Orthorhombic Cd6SeTe5 from first principles

The starting structure is that of CdTe (Fm-3m), with 1/6 of the Te replaced by Se in one ordered arrangement.

The geometry is from r2SCAN (VASP, 450 eV cutoff) under symmetry constraints. Single-point runs followed with LDA (GPAW). Values from PBEsol (VASP) and the machine-learned potential PET-MAD-S 1.6 follow a separate relaxation.

Computing times, on virtual CPUs of a shared Intel Xeon server
Method | k-points | One run
r2SCAN (VASP) | 6×6×6 | not given
r2SCAN (GPAW) | 6×6×6 | 11 min on 8 CPUs
PBEsol (VASP) | 6×6×6 | not given
LDA (GPAW) | 6×6×6 | 6.7 min on 6 CPUs
HSE06 (VASP) | 3×3×3 | not given
PET-MAD-S 1.6 | n/a | under 1 s on 1 CPU
One run is the wall time to compute the 12-atom cell from scratch, at fixed geometry with those k-points, plus any analysis of its bands, orbitals and charges, which differs between methods.

A machine-learned potential finds that this structure, once disturbed, distorts and gains at least 20 meV per atom. The density of states is a broadened average over interpolated bands, and can be 20% or more from the value at the Fermi level itself.

The crystal is orthorhombic (Cmmm). Its primitive cell in POSCAR format:
Cd6SeTe5
1.0
3.0092 -9.0773 0
3.0092 9.0773 0
0 0 6.0172
Se Cd Te
1 6 5
Direct
0.5 0.5 0
0 0 0
0.5 0.5 0.5
0.3449 0.6551 0
0.8322 0.1678 0.5
0.6551 0.3449 0
0.1678 0.8322 0.5
0.3357 0.6643 0.5
0.8334 0.1666 0
0.6643 0.3357 0.5
0.1666 0.8334 0
0 0 0.5

Method | Formation energy (eV/atom) | Volume per atom (Å³) | Bulk modulus (GPa) | Density of states within 0.4 eV of E_F (states/eV per atom)
r2SCAN | −0.422 | 27.39 | n/a | 0.41
PBEsol | −0.278 | 26.33 | n/a | 0.44
PET-MAD-S 1.6 | −0.447 | 27.41 | 51 | n/a
LDA | n/a | n/a | n/a | 0.47

It has no band gap in r2SCAN, and the states at the Fermi level are mainly Te p.

At 0 K, PET-MAD-S 1.6 finds it unstable, with imaginary vibration at the zone centre (down to 37i cm⁻¹).